Relaxed structures: CaPtO3

In CaPtO3, every Ca atom was replaced by Mg, Sr or Ba. Each began in the structure of CaPtO3, and the atoms and the lattice relaxed within its symmetry.

CaPtO3 (P6322), relaxed in r2SCAN+D3(BJ):
{"group": "P6_322", "cell": {"a": 5.337, "c": 5.5}, "sites": [["Ca", "2d", "1/3", "2/3", 0.75], ["O", "6g", 0, 0.2792, 0], ["Pt", "2b", 0, 0, 0.25]]}

MgPtO3 (P6322), relaxed in PBEsol:
{"group": "P6_322", "cell": {"a": 4.987, "c": 5.318}, "sites": [["Mg", "2d", "1/3", "2/3", 0.75], ["O", "6g", 0, 0.306, 0], ["Pt", "2b", 0, 0, 0.25]]}

MgPtO3 (P6322), relaxed in r2SCAN:
{"group": "P6_322", "cell": {"a": 4.995, "c": 5.301}, "sites": [["Mg", "2d", "1/3", "2/3", 0.75], ["O", "6g", 0, 0.3074, 0], ["Pt", "2b", 0, 0, 0.25]]}

MgPtO3 (P6322), relaxed in r2SCAN+D3(BJ):
{"group": "P6_322", "cell": {"a": 4.966, "c": 5.289}, "sites": [["Mg", "2d", "1/3", "2/3", 0.75], ["O", "6g", 0, 0.3089, 0], ["Pt", "2b", 0, 0, 0.25]]}

SrPtO3 (P6322), relaxed in HSE06:
{"group": "P6_322", "cell": {"a": 5.667, "c": 5.524}, "sites": [["O", "6g", 0, 0.2598, 0], ["Pt", "2b", 0, 0, 0.25], ["Sr", "2d", "1/3", "2/3", 0.75]]}

SrPtO3 (P6322), relaxed in PBEsol:
{"group": "P6_322", "cell": {"a": 5.602, "c": 5.582}, "sites": [["O", "6g", 0, 0.2628, 0], ["Pt", "2b", 0, 0, 0.25], ["Sr", "2d", "1/3", "2/3", 0.75]]}

SrPtO3 (P6322), relaxed in r2SCAN+D3(BJ):
{"group": "P6_322", "cell": {"a": 5.622, "c": 5.57}, "sites": [["O", "6g", 0, 0.2631, 0], ["Pt", "2b", 0, 0, 0.25], ["Sr", "2d", "1/3", "2/3", 0.75]]}

BaPtO3 (P6322), relaxed in HSE06:
{"group": "P6_322", "cell": {"a": 5.966, "c": 5.577}, "sites": [["Ba", "2d", "1/3", "2/3", 0.75], ["O", "6g", 0, 0.2455, 0], ["Pt", "2b", 0, 0, 0.25]]}

BaPtO3 (P6322), relaxed in PBEsol:
{"group": "P6_322", "cell": {"a": 5.888, "c": 5.64}, "sites": [["Ba", "2d", "1/3", "2/3", 0.75], ["O", "6g", 0, 0.2485, 0], ["Pt", "2b", 0, 0, 0.25]]}

BaPtO3 (P6322), relaxed in r2SCAN:
{"group": "P6_322", "cell": {"a": 5.962, "c": 5.634}, "sites": [["Ba", "2d", "1/3", "2/3", 0.75], ["O", "6g", 0, 0.2471, 0], ["Pt", "2b", 0, 0, 0.25]]}

BaPtO3 (P6322), relaxed in r2SCAN+D3(BJ):
{"group": "P6_322", "cell": {"a": 5.933, "c": 5.626}, "sites": [["Ba", "2d", "1/3", "2/3", 0.75], ["O", "6g", 0, 0.2479, 0], ["Pt", "2b", 0, 0, 0.25]]}

SrPtO3 (P6322), held on the lattice of CaPtO3, relaxed in HSE06:
{"group": "P6_322", "cell": {"a": 5.396, "c": 5.459}, "sites": [["O", "6g", 0, 0.2691, 0], ["Pt", "2b", 0, 0, 0.25], ["Sr", "2d", "1/3", "2/3", 0.75]]}

SrPtO3 (P6322), held on the lattice of CaPtO3, relaxed in PBEsol:
{"group": "P6_322", "cell": {"a": 5.331, "c": 5.514}, "sites": [["O", "6g", 0, 0.2722, 0], ["Pt", "2b", 0, 0, 0.25], ["Sr", "2d", "1/3", "2/3", 0.75]]}

SrPtO3 (P6322), held on the lattice of CaPtO3, relaxed in r2SCAN:
{"group": "P6_322", "cell": {"a": 5.369, "c": 5.508}, "sites": [["O", "6g", 0, 0.2716, 0], ["Pt", "2b", 0, 0, 0.25], ["Sr", "2d", "1/3", "2/3", 0.75]]}

SrPtO3 (P6322), held on the lattice of CaPtO3, relaxed in r2SCAN+D3(BJ):
{"group": "P6_322", "cell": {"a": 5.337, "c": 5.5}, "sites": [["O", "6g", 0, 0.2727, 0], ["Pt", "2b", 0, 0, 0.25], ["Sr", "2d", "1/3", "2/3", 0.75]]}
